Computed properties of In2MoO6 (P42/mnm)

This crystal was built from Ga2MoO6 (P42/mnm; itself made from Cr2WO6 by substitution) by replacing Ga by In.

PBE: plane-wave DFT, gave the structure
HSE06: hybrid DFT, at the PBE geometry
CHGNet 0.3.0: machine-learned potential, relaxed for itself

Computing times, on virtual CPUs of a shared Intel Xeon (Granite Rapids) server
Method | k-points | One run
PBE | 5×5×3 | 50 s on 1 CPU
r2SCAN | 5×5×3 | 27 s on 1 CPU
HSE06 | 3×3×2 | 4.5 min on 1 CPU
CHGNet 0.3.0 | n/a | under 1 s on 1 CPU
One run is the wall time to compute the 18-atom cell from scratch, at fixed geometry with those k-points, plus any analysis of its bands, orbitals and charges, which differs between methods.

The crystal is tetragonal (P42/mnm). Its primitive cell in POSCAR format:
In2MoO6
1.0
4.8753 0 0
0 4.8753 0
0 0 9.6298
O In Mo
12 4 2
Direct
0.2824 0.2824 0.5
0.2176 0.7824 0
0.7824 0.2176 0
0.7176 0.7176 0.5
0.3127 0.3127 0.8514
0.1873 0.8127 0.6486
0.1873 0.8127 0.3514
0.3127 0.3127 0.1486
0.8127 0.1873 0.6486
0.6873 0.6873 0.8514
0.6873 0.6873 0.1486
0.8127 0.1873 0.3514
0.5 0.5 0.3358
0 0 0.1642
0 0 0.8358
0.5 0.5 0.6642
0 0 0.5
0.5 0.5 0

In has 6 O at 2.16 to 2.22 Å; Mo has 6 O at 1.93 to 1.95 Å.

Property | Method and value
Band gap (eV) | PBE gives 0.89, HSE06 gives 2.23
Formation energy (eV/atom) | PBE gives −1.647
Volume per atom (Å³) | PBE gives 12.72, CHGNet 0.3.0 gives 12.83
Bulk modulus (GPa) | PBE gives 162, CHGNet 0.3.0 gives 131
Harmonic-mean electron mass (m_e) | PBE gives 0.573
Harmonic-mean hole mass (m_e) | PBE gives 2.08

In PBE the gap is direct; the valence edge is mainly O p; the conduction edge is mainly Mo d and In s.

At 0 K, PBE finds no imaginary vibration at the zone centre.